Pb3Si5 (I-42m)

Pb3Si5 was modelled from Sn3Si5 (I-42m; itself made from Si by substitution) by replacing Sn by Pb.

r2SCAN: meta-GGA DFT (our DFT code), gave the structure
PBEsol: plane-wave DFT (our DFT code), relaxed for itself
SevenNet-0: machine-learned potential, relaxed for itself
r2SCAN+rVV10: meta-GGA DFT (VASP), relaxed for itself

Computing times, on virtual CPUs of a shared AMD EPYC server
Method | k-points | One run
r2SCAN (our DFT code) | 9×9×9 | 1.9 min on 1 CPU
PBEsol (our DFT code) | 9×9×9 | 70 s on 1 CPU
r2SCAN+rVV10 (VASP) | 9×9×9 | not given
HSE06 (our DFT code) | 9×9×9 | 54 s on 16 CPUs
HSE12 (our DFT code) | 9×9×9 | 55 s on 16 CPUs
SevenNet-0 | n/a | under 1 s on 1 CPU
One run is the wall time to compute the 8-atom cell from scratch, at fixed geometry with those k-points, plus any analysis of its bands, orbitals and charges, which differs between methods.

The density of states is a broadened average over interpolated bands, and can be 20% or more from the value at the Fermi level itself.

Property | r2SCAN | PBEsol | SevenNet-0 | r2SCAN+rVV10
Formation energy (eV/atom) | 0.331 | 0.366 | 0.525 | 0.389
Volume per atom (Å³) | 26.93 | 26.68 | 28.60 | 27.02
Bulk modulus (GPa) | n/a | 56 | 44 | n/a
Density of states at E_F (states/eV per atom) | 0.02 | 0.04 | n/a | 0.02
Shear modulus (GPa) | n/a | 33 | 8 | n/a
Debye temperature from elasticity (K) | n/a | 261 | 130 | n/a
Highest phonon at Γ (cm⁻¹) | 440 | 434 | 381 | n/a

It has no band gap in r2SCAN.

At 0 K, r2SCAN finds no imaginary vibration at the zone centre. In r2SCAN it is unstable against its elements.

{"space_group": "I-42m (No. 121)", "abc_angstrom": [5.998, 5.998, 11.975], "angles": [90, 90, 90], "sites": [["Si", "2a", 0, 0, 0], ["Si", "8i", 0.2271, 0.2271, 0.1168], ["Pb", "4d", 0, 0.5, 0.25], ["Pb", "2b", 0, 0, 0.5]]}